Relaxed structures: Mn5Ga2Al

In Mn5Ga2Al, every Ga atom was replaced by Si or In. Each began in the structure of Mn5Ga2Al, and the atoms and the lattice relaxed within its symmetry.

Mn5Ga2Al (I4/mmm), spin-polarized, not the ground state, relaxed in rVV10 (our DFT code):
{"group": "I4/mmm", "cell": {"a": 3.836, "c": 13.961}, "sites": [["Al", "2b", 0, 0, 0.5], ["Ga", "4e", 0, 0, 0.2492], ["Mn", "2a", 0, 0, 0], ["Mn", "8g", 0, 0.5, 0.1211]]}

Mn5Ga2Al (I4/mmm), spin-polarized, not the ground state, relaxed in r2SCAN (our DFT code) (doubtful):
{"group": "I4/mmm", "cell": {"a": 3.835, "c": 15.153}, "sites": [["Al", "2b", 0, 0, 0.5], ["Ga", "4e", 0, 0, 0.2487], ["Mn", "2a", 0, 0, 0], ["Mn", "8g", 0, 0.5, 0.1271]]}

Mn5Si2Al (I4/mmm), spin-polarized, relaxed in rVV10 (our DFT code):
{"group": "I4/mmm", "cell": {"a": 4.069, "c": 11.16}, "sites": [["Al", "2b", 0, 0, 0.5], ["Mn", "2a", 0, 0, 0], ["Mn", "8g", 0, 0.5, 0.1318], ["Si", "4e", 0, 0, 0.2477]]}

Mn5In2Al (I4/mmm), spin-polarized, relaxed in rVV10 (our DFT code):
{"group": "I4/mmm", "cell": {"a": 4.033, "c": 14.393}, "sites": [["Al", "2b", 0, 0, 0.5], ["In", "4e", 0, 0, 0.2488], ["Mn", "2a", 0, 0, 0], ["Mn", "8g", 0, 0.5, 0.1082]]}

Mn5In2Al (I4/mmm), spin-polarized, relaxed in r2SCAN (our DFT code) (doubtful):
{"group": "I4/mmm", "cell": {"a": 4.066, "c": 16.02}, "sites": [["Al", "2b", 0, 0, 0.5], ["In", "4e", 0, 0, 0.249], ["Mn", "2a", 0, 0, 0], ["Mn", "8g", 0, 0.5, 0.1165]]}

Mn5Si2Al (I4/mmm), held on the lattice of Mn5Ga2Al, spin-polarized, relaxed in PBEsol (VASP):
{"group": "I4/mmm", "cell": {"a": 3.772, "c": 13.707}, "sites": [["Al", "2b", 0, 0, 0.5], ["Mn", "2a", 0, 0, 0], ["Mn", "8g", 0, 0.5, 0.1329], ["Si", "4e", 0, 0, 0.249]]}

Mn5Si2Al (I4/mmm), held on the lattice of Mn5Ga2Al, spin-polarized, relaxed in rVV10 (our DFT code):
{"group": "I4/mmm", "cell": {"a": 3.837, "c": 13.955}, "sites": [["Al", "2b", 0, 0, 0.5], ["Mn", "2a", 0, 0, 0], ["Mn", "8g", 0, 0.5, 0.1333], ["Si", "4e", 0, 0, 0.2486]]}

Mn5Si2Al (I4/mmm), held on the lattice of Mn5Ga2Al, spin-polarized, relaxed in r2SCAN (our DFT code) (doubtful):
{"group": "I4/mmm", "cell": {"a": 3.835, "c": 15.159}, "sites": [["Al", "2b", 0, 0, 0.5], ["Mn", "2a", 0, 0, 0], ["Mn", "8g", 0, 0.5, 0.1362], ["Si", "4e", 0, 0, 0.2478]]}
